Relaxed structures: CaY6Se8

One point defect at a time was put into CaY6Se8: Y vacancy; B interstitial. The perfect cell has 60 atoms. Its lattice was held, and the atoms relaxed.

CaY6Se8 (Fm-3m), relaxed in PBEsol:
{"group": "Fm-3m", "cell": {"a": 11.36}, "sites": [["Ca", "4a", 0, 0, 0], ["Se", "8c", 0.25, 0.25, 0.25], ["Se", "24e", 0, 0, 0.2552], ["Y", "24d", 0, 0.25, 0.25]]}

CaY6Se8 (Fm-3m), relaxed in r2SCAN+rVV10:
{"group": "Fm-3m", "cell": {"a": 11.458}, "sites": [["Ca", "4a", 0, 0, 0], ["Se", "8c", 0.25, 0.25, 0.25], ["Se", "24e", 0, 0, 0.2539], ["Y", "24d", 0, 0.25, 0.25]]}

A neutral Y vacancy in CaY6Se8 (Fm-3m), 60-atom cell, relaxed in r2SCAN:
{"group": "Cmmm", "cell": {"a": 16.272, "b": 16.272, "c": 11.506}, "sites": [["Ca", "4h", 0.2495, 0, 0.5], ["Ca", "4i", 0, 0.2449, 0], ["Se", "4k", 0, 0, 0.246], ["Se", "4l", 0, 0.5, 0.25], ["Se", "8m", 0.25, 0.25, 0.2497], ["Se", "8n", 0, 0.2495, 0.2541], ["Se", "8o", 0.2491, 0.5, 0.247], ["Se", "8p", 0.1249, 0.3761, 0], ["Se", "8p", 0.1284, 0.1247, 0], ["Se", "8q", 0.1234, 0.3734, 0.5], ["Se", "8q", 0.1234, 0.1258, 0.5], ["Y", "2b", 0, 0.5, 0], ["Y", "2c", 0, 0.5, 0.5], ["Y", "2d", 0, 0, 0.5], ["Y", "4e", 0.25, 0.25, 0], ["Y", "4f", 0.25, 0.25, 0.5], ["Y", "16r", 0.1245, 0.3749, 0.2498], ["Y", "16r", 0.1251, 0.1242, 0.2462]]}

A neutral Y vacancy in CaY6Se8 (Fm-3m), 60-atom cell, relaxed in PBEsol:
{"group": "Cmmm", "cell": {"a": 16.066, "b": 16.066, "c": 11.36}, "sites": [["Ca", "4h", 0.2495, 0, 0.5], ["Ca", "4i", 0, 0.2453, 0], ["Se", "4k", 0, 0, 0.2437], ["Se", "4l", 0, 0.5, 0.25], ["Se", "8m", 0.25, 0.25, 0.2497], ["Se", "8n", 0, 0.2496, 0.2561], ["Se", "8o", 0.2491, 0.5, 0.2451], ["Se", "8p", 0.126, 0.377, 0], ["Se", "8p", 0.1283, 0.123, 0], ["Se", "8q", 0.1224, 0.3725, 0.5], ["Se", "8q", 0.1225, 0.1268, 0.5], ["Y", "2b", 0, 0.5, 0], ["Y", "2c", 0, 0.5, 0.5], ["Y", "2d", 0, 0, 0.5], ["Y", "4e", 0.25, 0.25, 0], ["Y", "4f", 0.25, 0.25, 0.5], ["Y", "16r", 0.1247, 0.3748, 0.2499], ["Y", "16r", 0.1251, 0.1242, 0.2465]]}

A neutral Y vacancy in CaY6Se8 (Fm-3m), 60-atom cell, relaxed in r2SCAN+rVV10:
{"group": "Cmmm", "cell": {"a": 16.205, "b": 16.205, "c": 11.458}, "sites": [["Ca", "4h", 0.2496, 0, 0.5], ["Ca", "4i", 0, 0.2448, 0], ["Se", "4k", 0, 0, 0.2451], ["Se", "4l", 0, 0.5, 0.25], ["Se", "8m", 0.25, 0.25, 0.2497], ["Se", "8n", 0, 0.2495, 0.2548], ["Se", "8o", 0.2491, 0.5, 0.2464], ["Se", "8p", 0.1252, 0.3763, 0], ["Se", "8p", 0.1284, 0.1238, 0], ["Se", "8q", 0.123, 0.3731, 0.5], ["Se", "8q", 0.1231, 0.1262, 0.5], ["Y", "2b", 0, 0.5, 0], ["Y", "2c", 0, 0.5, 0.5], ["Y", "2d", 0, 0, 0.5], ["Y", "4e", 0.25, 0.25, 0], ["Y", "4f", 0.25, 0.25, 0.5], ["Y", "16r", 0.1246, 0.3748, 0.2499], ["Y", "16r", 0.1251, 0.1241, 0.2462]]}

A neutral B interstitial in CaY6Se8 (Fm-3m), 60-atom cell, relaxed in r2SCAN:
{"group": "P4mm", "cell": {"a": 11.506, "c": 11.506}, "sites": [["B", "1b", 0.5, 0.5, 0.1989], ["Ca", "1a", 0, 0, 0.9998], ["Ca", "1b", 0.5, 0.5, 0.9947], ["Ca", "2c", 0, 0.5, 0.4966], ["Se", "1a", 0, 0, 0.2522], ["Se", "1a", 0, 0, 0.7461], ["Se", "1b", 0.5, 0.5, 0.3727], ["Se", "1b", 0.5, 0.5, 0.7398], ["Se", "2c", 0, 0.5, 0.2458], ["Se", "2c", 0, 0.5, 0.7517], ["Se", "4d", 0.2501, 0.2501, 0.7496], ["Se", "4d", 0.2506, 0.2506, 0.2497], ["Se", "4e", 0, 0.2455, 0.4983], ["Se", "4e", 0, 0.2523, 0.9995], ["Se", "4f", 0.242, 0.5, 0.9959], ["Se", "4f", 0.244, 0.5, 0.5036], ["Y", "4d", 0.2491, 0.2491, 0.5026], ["Y", "4d", 0.2507, 0.2507, 0.997], ["Y", "4e", 0, 0.2498, 0.7493], ["Y", "4e", 0, 0.2543, 0.2484], ["Y", "4f", 0.2493, 0.5, 0.7501], ["Y", "4f", 0.2794, 0.5, 0.2467]]}

A neutral B interstitial in CaY6Se8 (Fm-3m), 60-atom cell, relaxed in PBEsol:
{"group": "P4mm", "cell": {"a": 11.36, "c": 11.36}, "sites": [["B", "1b", 0.5, 0.5, 0.199], ["Ca", "1a", 0, 0, 0.9996], ["Ca", "1b", 0.5, 0.5, 0.9931], ["Ca", "2c", 0, 0.5, 0.4969], ["Se", "1a", 0, 0, 0.2542], ["Se", "1a", 0, 0, 0.7438], ["Se", "1b", 0.5, 0.5, 0.3741], ["Se", "1b", 0.5, 0.5, 0.7369], ["Se", "2c", 0, 0.5, 0.2443], ["Se", "2c", 0, 0.5, 0.7535], ["Se", "4d", 0.2501, 0.2501, 0.7497], ["Se", "4d", 0.2507, 0.2507, 0.2496], ["Se", "4e", 0, 0.2436, 0.4984], ["Se", "4e", 0, 0.2542, 0.9993], ["Se", "4f", 0.2401, 0.5, 0.9967], ["Se", "4f", 0.2462, 0.5, 0.503], ["Y", "4d", 0.2491, 0.2491, 0.5021], ["Y", "4d", 0.2507, 0.2507, 0.9976], ["Y", "4e", 0, 0.2497, 0.7492], ["Y", "4e", 0, 0.2535, 0.2484], ["Y", "4f", 0.2495, 0.5, 0.7503], ["Y", "4f", 0.277, 0.5, 0.247]]}

A neutral B interstitial in CaY6Se8 (Fm-3m), 60-atom cell, relaxed in r2SCAN+rVV10:
{"group": "P4mm", "cell": {"a": 11.458, "c": 11.458}, "sites": [["B", "1b", 0.5, 0.5, 0.1988], ["Ca", "1a", 0, 0, 0.9998], ["Ca", "1b", 0.5, 0.5, 0.994], ["Ca", "2c", 0, 0.5, 0.4966], ["Se", "1a", 0, 0, 0.253], ["Se", "1a", 0, 0, 0.7454], ["Se", "1b", 0.5, 0.5, 0.3732], ["Se", "1b", 0.5, 0.5, 0.7386], ["Se", "2c", 0, 0.5, 0.2451], ["Se", "2c", 0, 0.5, 0.7523], ["Se", "4d", 0.2501, 0.2501, 0.7497], ["Se", "4d", 0.2506, 0.2506, 0.2498], ["Se", "4e", 0, 0.2448, 0.4984], ["Se", "4e", 0, 0.253, 0.9994], ["Se", "4f", 0.2411, 0.5, 0.9961], ["Se", "4f", 0.2444, 0.5, 0.5034], ["Y", "4d", 0.2491, 0.2491, 0.5024], ["Y", "4d", 0.2507, 0.2507, 0.9973], ["Y", "4e", 0, 0.2498, 0.7492], ["Y", "4e", 0, 0.254, 0.2485], ["Y", "4f", 0.2493, 0.5, 0.7501], ["Y", "4f", 0.2785, 0.5, 0.2467]]}
